Relaxed structures: Sr2ZrFeO6

In Sr2ZrFeO6, every Sr atom was replaced by Ca or Pb. Each began in the structure of Sr2ZrFeO6, and the atoms and the lattice relaxed within its symmetry.

Ca2ZrFeO6 (Fm-3m), spin-polarized, unstable to distortion according to a learned potential, relaxed in PBE (VASP):
{"group": "Fm-3m", "cell": {"a": 7.832}, "sites": [["Ca", "8c", 0.25, 0.25, 0.25], ["Fe", "4a", 0, 0, 0], ["O", "24e", 0, 0, 0.2381], ["Zr", "4b", 0, 0, 0.5]]}

Ca2ZrFeO6 (Fm-3m), held on the lattice of Sr2ZrFeO6, spin-polarized, relaxed in PBE (VASP):
{"group": "Fm-3m", "cell": {"a": 7.94}, "sites": [["Ca", "8c", 0.25, 0.25, 0.25], ["Fe", "4a", 0, 0, 0], ["O", "24e", 0, 0, 0.2384], ["Zr", "4b", 0, 0, 0.5]]}
